Relaxed structures: Mg2RhCoSb2

In Mg2RhCoSb2, a fraction x of the Rh atoms was replaced by Ni. Every composition used one cell of 12 atoms with 2 of these sites, and the atoms and the lattice relaxed.

Mg2RhCoSb2 (Ibam), spin-polarized, relaxed in PBEsol:
{"group": "Ibam", "cell": {"a": 6.009, "b": 12.395, "c": 5.959}, "sites": [["Co", "4a", 0, 0, 0.25], ["Mg", "8j", 0.242, 0.3592, 0.5], ["Rh", "4b", 0, 0.5, 0.25], ["Sb", "8j", 0.2308, 0.1264, 0.5]]}

Mg2NiCoSb2 (Ibam), spin-polarized, relaxed in PBEsol:
{"group": "Ibam", "cell": {"a": 5.893, "b": 12.266, "c": 5.943}, "sites": [["Co", "4a", 0, 0, 0.25], ["Mg", "8j", 0.2475, 0.3592, 0.5], ["Ni", "4b", 0, 0.5, 0.25], ["Sb", "8j", 0.2457, 0.1235, 0.5]]}
